Relaxed structures: Pb3Sn2Se5

Biaxial strain was applied to Pb3Sn2Se5 in the (001) plane. Positive strain is tensile. The atoms and the rest of the lattice relaxed, so that the only stress is the imposed one.

Pb3Sn2Se5 (I4/mmm), relaxed in r2SCAN (VASP):
{"group": "I4/mmm", "cell": {"a": 4.327, "c": 30.597}, "sites": [["Pb", "2a", 0, 0, 0], ["Pb", "4e", 0, 0, 0.1996], ["Se", "2b", 0, 0, 0.5], ["Se", "4e", 0, 0, 0.1003], ["Se", "4e", 0, 0, 0.3024], ["Sn", "4e", 0, 0, 0.4002]]}

Pb3Sn2Se5 (I4/mmm), relaxed in PBEsol (VASP):
{"group": "I4/mmm", "cell": {"a": 4.27, "c": 30.208}, "sites": [["Pb", "2a", 0, 0, 0], ["Pb", "4e", 0, 0, 0.2004], ["Se", "2b", 0, 0, 0.5], ["Se", "4e", 0, 0, 0.1003], ["Se", "4e", 0, 0, 0.3026], ["Sn", "4e", 0, 0, 0.4006]]}

Pb3Sn2Se5 (I4/mmm), relaxed in vdW-DF2 (VASP):
{"group": "I4/mmm", "cell": {"a": 4.502, "c": 31.818}, "sites": [["Pb", "2a", 0, 0, 0], ["Pb", "4e", 0, 0, 0.1996], ["Se", "2b", 0, 0, 0.5], ["Se", "4e", 0, 0, 0.1002], ["Se", "4e", 0, 0, 0.3016], ["Sn", "4e", 0, 0, 0.4001]]}

Pb3Sn2Se5 (I4/mmm), relaxed in MS2 (VASP):
{"group": "I4/mmm", "cell": {"a": 4.282, "c": 30.288}, "sites": [["Pb", "2a", 0, 0, 0], ["Pb", "4e", 0, 0, 0.2003], ["Se", "2b", 0, 0, 0.5], ["Se", "4e", 0, 0, 0.1003], ["Se", "4e", 0, 0, 0.3025], ["Sn", "4e", 0, 0, 0.4006]]}

Pb3Sn2Se5 (I4/mmm), -0.5% biaxial strain in the (001) plane, relaxed in r2SCAN (VASP):
{"group": "I4/mmm", "cell": {"a": 4.306, "c": 30.621}, "sites": [["Pb", "2a", 0, 0, 0], ["Pb", "4e", 0, 0, 0.1997], ["Se", "2b", 0, 0, 0.5], ["Se", "4e", 0, 0, 0.1003], ["Se", "4e", 0, 0, 0.3025], ["Sn", "4e", 0, 0, 0.4003]]}

Pb3Sn2Se5 (I4/mmm), -0.5% biaxial strain in the (001) plane, relaxed in PBEsol (VASP):
{"group": "I4/mmm", "cell": {"a": 4.248, "c": 30.232}, "sites": [["Pb", "2a", 0, 0, 0], ["Pb", "4e", 0, 0, 0.2005], ["Se", "2b", 0, 0, 0.5], ["Se", "4e", 0, 0, 0.1003], ["Se", "4e", 0, 0, 0.3027], ["Sn", "4e", 0, 0, 0.4007]]}

Pb3Sn2Se5 (I4/mmm), -0.5% biaxial strain in the (001) plane, relaxed in vdW-DF2 (VASP):
{"group": "I4/mmm", "cell": {"a": 4.479, "c": 31.861}, "sites": [["Pb", "2a", 0, 0, 0], ["Pb", "4e", 0, 0, 0.1996], ["Se", "2b", 0, 0, 0.5], ["Se", "4e", 0, 0, 0.1002], ["Se", "4e", 0, 0, 0.3016], ["Sn", "4e", 0, 0, 0.4001]]}

Pb3Sn2Se5 (I4/mmm), +0.5% biaxial strain in the (001) plane, relaxed in r2SCAN (VASP):
{"group": "I4/mmm", "cell": {"a": 4.349, "c": 30.569}, "sites": [["Pb", "2a", 0, 0, 0], ["Pb", "4e", 0, 0, 0.1995], ["Se", "2b", 0, 0, 0.5], ["Se", "4e", 0, 0, 0.1003], ["Se", "4e", 0, 0, 0.3023], ["Sn", "4e", 0, 0, 0.4002]]}

Pb3Sn2Se5 (I4/mmm), +0.5% biaxial strain in the (001) plane, relaxed in PBEsol (VASP):
{"group": "I4/mmm", "cell": {"a": 4.291, "c": 30.183}, "sites": [["Pb", "2a", 0, 0, 0], ["Pb", "4e", 0, 0, 0.2003], ["Se", "2b", 0, 0, 0.5], ["Se", "4e", 0, 0, 0.1003], ["Se", "4e", 0, 0, 0.3025], ["Sn", "4e", 0, 0, 0.4006]]}

Pb3Sn2Se5 (I4/mmm), +0.5% biaxial strain in the (001) plane, relaxed in vdW-DF2 (VASP):
{"group": "I4/mmm", "cell": {"a": 4.524, "c": 31.777}, "sites": [["Pb", "2a", 0, 0, 0], ["Pb", "4e", 0, 0, 0.1996], ["Se", "2b", 0, 0, 0.5], ["Se", "4e", 0, 0, 0.1002], ["Se", "4e", 0, 0, 0.3016], ["Sn", "4e", 0, 0, 0.4001]]}

Pb3Sn2Se5 (I4/mmm), +1% biaxial strain in the (001) plane, relaxed in r2SCAN (VASP):
{"group": "I4/mmm", "cell": {"a": 4.371, "c": 30.539}, "sites": [["Pb", "2a", 0, 0, 0], ["Pb", "4e", 0, 0, 0.1995], ["Se", "2b", 0, 0, 0.5], ["Se", "4e", 0, 0, 0.1003], ["Se", "4e", 0, 0, 0.3023], ["Sn", "4e", 0, 0, 0.4002]]}

Pb3Sn2Se5 (I4/mmm), +1% biaxial strain in the (001) plane, relaxed in PBEsol (VASP):
{"group": "I4/mmm", "cell": {"a": 4.312, "c": 30.16}, "sites": [["Pb", "2a", 0, 0, 0], ["Pb", "4e", 0, 0, 0.2002], ["Se", "2b", 0, 0, 0.5], ["Se", "4e", 0, 0, 0.1003], ["Se", "4e", 0, 0, 0.3024], ["Sn", "4e", 0, 0, 0.4006]]}

Pb3Sn2Se5 (I4/mmm), +1% biaxial strain in the (001) plane, relaxed in vdW-DF2 (VASP):
{"group": "I4/mmm", "cell": {"a": 4.546, "c": 31.737}, "sites": [["Pb", "2a", 0, 0, 0], ["Pb", "4e", 0, 0, 0.1996], ["Se", "2b", 0, 0, 0.5], ["Se", "4e", 0, 0, 0.1002], ["Se", "4e", 0, 0, 0.3015], ["Sn", "4e", 0, 0, 0.4001]]}

Pb3Sn2Se5 (I4/mmm), +1% biaxial strain in the (001) plane, relaxed in MS2 (VASP):
{"group": "I4/mmm", "cell": {"a": 4.324, "c": 30.243}, "sites": [["Pb", "2a", 0, 0, 0], ["Pb", "4e", 0, 0, 0.2001], ["Se", "2b", 0, 0, 0.5], ["Se", "4e", 0, 0, 0.1003], ["Se", "4e", 0, 0, 0.3023], ["Sn", "4e", 0, 0, 0.4005]]}

Pb3Sn2Se5 (I4/mmm), +1% biaxial strain in the (001) plane, other dimensions held, relaxed in r2SCAN (VASP):
{"group": "I4/mmm", "cell": {"a": 4.371, "c": 30.599}, "sites": [["Pb", "2a", 0, 0, 0], ["Pb", "4e", 0, 0, 0.1995], ["Se", "2b", 0, 0, 0.5], ["Se", "4e", 0, 0, 0.1003], ["Se", "4e", 0, 0, 0.3023], ["Sn", "4e", 0, 0, 0.4002]]}

Pb3Sn2Se5 (I4/mmm), +1% biaxial strain in the (001) plane, other dimensions held, relaxed in PBEsol (VASP):
{"group": "I4/mmm", "cell": {"a": 4.312, "c": 30.208}, "sites": [["Pb", "2a", 0, 0, 0], ["Pb", "4e", 0, 0, 0.2002], ["Se", "2b", 0, 0, 0.5], ["Se", "4e", 0, 0, 0.1003], ["Se", "4e", 0, 0, 0.3024], ["Sn", "4e", 0, 0, 0.4006]]}

Pb3Sn2Se5 (I4/mmm), +1% biaxial strain in the (001) plane, other dimensions held, relaxed in vdW-DF2 (VASP):
{"group": "I4/mmm", "cell": {"a": 4.546, "c": 31.817}, "sites": [["Pb", "2a", 0, 0, 0], ["Pb", "4e", 0, 0, 0.1995], ["Se", "2b", 0, 0, 0.5], ["Se", "4e", 0, 0, 0.1002], ["Se", "4e", 0, 0, 0.3016], ["Sn", "4e", 0, 0, 0.4001]]}
